Relaxed structures: NiCu2Al

Biaxial strain was applied to NiCu2Al in the (010) plane. Positive strain is tensile. Indices refer to the conventional cell of the ordered crystal (P2/m). The atoms and the rest of the lattice relaxed, so that the only stress is the imposed one.

NiCu2Al (P2/m), relaxed in optB88-vdW (VASP):
{"group": "P2/m", "cell": {"a": 4.214, "b": 2.73, "c": 4.365, "beta": 104.89}, "sites": [["Al", "1e", 0.5, 0.5, 0], ["Cu", "1f", 0, 0.5, 0.5], ["Cu", "1g", 0.5, 0, 0.5], ["Ni", "1a", 0, 0, 0]]}

NiCu2Al (P2/m), relaxed in LDA (CP2K):
{"group": "P2/m", "cell": {"a": 4.122, "b": 2.666, "c": 4.251, "beta": 104.7}, "sites": [["Al", "1e", 0.5, 0.5, 0], ["Cu", "1f", 0, 0.5, 0.5], ["Cu", "1g", 0.5, 0, 0.5], ["Ni", "1a", 0, 0, 0]]}

NiCu2Al (P2/m), +1.2% biaxial strain in the (010) plane, relaxed in PBEsol (GPAW):
{"group": "P2/m", "cell": {"a": 4.221, "b": 2.672, "c": 4.347, "beta": 104.43}, "sites": [["Al", "1e", 0.5, 0.5, 0], ["Cu", "1f", 0, 0.5, 0.5], ["Cu", "1g", 0.5, 0, 0.5], ["Ni", "1a", 0, 0, 0]]}

NiCu2Al (P2/m), +1.2% biaxial strain in the (010) plane, relaxed in optB88-vdW (VASP):
{"group": "P2/m", "cell": {"a": 4.265, "b": 2.697, "c": 4.417, "beta": 104.88}, "sites": [["Al", "1e", 0.5, 0.5, 0], ["Cu", "1f", 0, 0.5, 0.5], ["Cu", "1g", 0.5, 0, 0.5], ["Ni", "1a", 0, 0, 0]]}

NiCu2Al (P2/m), +1.2% biaxial strain in the (010) plane, relaxed in LDA (CP2K):
{"group": "P2/m", "cell": {"a": 4.171, "b": 2.632, "c": 4.302, "beta": 104.69}, "sites": [["Al", "1e", 0.5, 0.5, 0], ["Cu", "1f", 0, 0.5, 0.5], ["Cu", "1g", 0.5, 0, 0.5], ["Ni", "1a", 0, 0, 0]]}

NiCu2Al (P2/m), +2.4% biaxial strain in the (010) plane, relaxed in PBEsol (GPAW):
{"group": "P2/m", "cell": {"a": 4.271, "b": 2.641, "c": 4.399, "beta": 104.43}, "sites": [["Al", "1e", 0.5, 0.5, 0], ["Cu", "1f", 0, 0.5, 0.5], ["Cu", "1g", 0.5, 0, 0.5], ["Ni", "1a", 0, 0, 0]]}

NiCu2Al (P2/m), +2.4% biaxial strain in the (010) plane, relaxed in optB88-vdW (VASP):
{"group": "P2/m", "cell": {"a": 4.315, "b": 2.666, "c": 4.469, "beta": 104.88}, "sites": [["Al", "1e", 0.5, 0.5, 0], ["Cu", "1f", 0, 0.5, 0.5], ["Cu", "1g", 0.5, 0, 0.5], ["Ni", "1a", 0, 0, 0]]}

NiCu2Al (P2/m), +2.4% biaxial strain in the (010) plane, relaxed in LDA (CP2K):
{"group": "P2/m", "cell": {"a": 4.22, "b": 2.602, "c": 4.353, "beta": 104.69}, "sites": [["Al", "1e", 0.5, 0.5, 0], ["Cu", "1f", 0, 0.5, 0.5], ["Cu", "1g", 0.5, 0, 0.5], ["Ni", "1a", 0, 0, 0]]}

NiCu2Al (P2/m), +3.6% biaxial strain in the (010) plane, relaxed in PBEsol (GPAW):
{"group": "P2/m", "cell": {"a": 4.321, "b": 2.615, "c": 4.45, "beta": 104.43}, "sites": [["Al", "1e", 0.5, 0.5, 0], ["Cu", "1f", 0, 0.5, 0.5], ["Cu", "1g", 0.5, 0, 0.5], ["Ni", "1a", 0, 0, 0]]}

NiCu2Al (P2/m), +3.6% biaxial strain in the (010) plane, relaxed in optB88-vdW (VASP):
{"group": "P2/m", "cell": {"a": 4.366, "b": 2.639, "c": 4.522, "beta": 104.88}, "sites": [["Al", "1e", 0.5, 0.5, 0], ["Cu", "1f", 0, 0.5, 0.5], ["Cu", "1g", 0.5, 0, 0.5], ["Ni", "1a", 0, 0, 0]]}

NiCu2Al (P2/m), +3.6% biaxial strain in the (010) plane, relaxed in LDA (CP2K):
{"group": "P2/m", "cell": {"a": 4.27, "b": 2.576, "c": 4.404, "beta": 104.69}, "sites": [["Al", "1e", 0.5, 0.5, 0], ["Cu", "1f", 0, 0.5, 0.5], ["Cu", "1g", 0.5, 0, 0.5], ["Ni", "1a", 0, 0, 0]]}

NiCu2Al (P2/m), +3.6% biaxial strain in the (010) plane, other dimensions held, relaxed in PBEsol (GPAW):
{"group": "P2/m", "cell": {"a": 4.321, "b": 2.706, "c": 4.45, "beta": 104.43}, "sites": [["Al", "1e", 0.5, 0.5, 0], ["Cu", "1f", 0, 0.5, 0.5], ["Cu", "1g", 0.5, 0, 0.5], ["Ni", "1a", 0, 0, 0]]}

NiCu2Al (P2/m), +3.6% biaxial strain in the (010) plane, other dimensions held, relaxed in optB88-vdW (VASP):
{"group": "P2/m", "cell": {"a": 4.366, "b": 2.731, "c": 4.522, "beta": 104.88}, "sites": [["Al", "1e", 0.5, 0.5, 0], ["Cu", "1f", 0, 0.5, 0.5], ["Cu", "1g", 0.5, 0, 0.5], ["Ni", "1a", 0, 0, 0]]}

NiCu2Al (P2/m), +3.6% biaxial strain in the (010) plane, other dimensions held, relaxed in LDA (CP2K):
{"group": "P2/m", "cell": {"a": 4.27, "b": 2.667, "c": 4.404, "beta": 104.69}, "sites": [["Al", "1e", 0.5, 0.5, 0], ["Cu", "1f", 0, 0.5, 0.5], ["Cu", "1g", 0.5, 0, 0.5], ["Ni", "1a", 0, 0, 0]]}
